Relaxed structures: HfTiSiGe

In HfTiSiGe, every Ti atom was replaced by Co, Zr or Ta. Each began in the structure of HfTiSiGe, and the atoms and the lattice relaxed within its symmetry.

HfTiSiGe (Pm), relaxed in PBEsol:
{"group": "Pm", "cell": {"a": 5.168, "b": 3.687, "c": 7.28, "beta": 110.76}, "sites": [["Ge", "1a", 0.4748, 0, 0.293], ["Ge", "1b", 0.1287, 0.5, 0.7075], ["Hf", "1a", 0.0077, 0, 0.9306], ["Hf", "1a", 0.016, 0, 0.4245], ["Si", "1a", 0.4707, 0, 0.7928], ["Si", "1b", 0.1315, 0.5, 0.2073], ["Ti", "1b", 0.5837, 0.5, 0.5762], ["Ti", "1b", 0.593, 0.5, 0.068]]}

HfZrSiGe (Pm), held on the lattice of HfTiSiGe, relaxed in PBEsol:
{"group": "Pm", "cell": {"a": 5.168, "b": 3.687, "c": 7.279, "beta": 110.75}, "sites": [["Ge", "1a", 0.4661, 0, 0.291], ["Ge", "1b", 0.1351, 0.5, 0.7089], ["Hf", "1a", 0.0068, 0, 0.9299], ["Hf", "1a", 0.0128, 0, 0.4243], ["Si", "1a", 0.4647, 0, 0.7911], ["Si", "1b", 0.1363, 0.5, 0.2087], ["Zr", "1b", 0.5891, 0.5, 0.5756], ["Zr", "1b", 0.5949, 0.5, 0.0704]]}
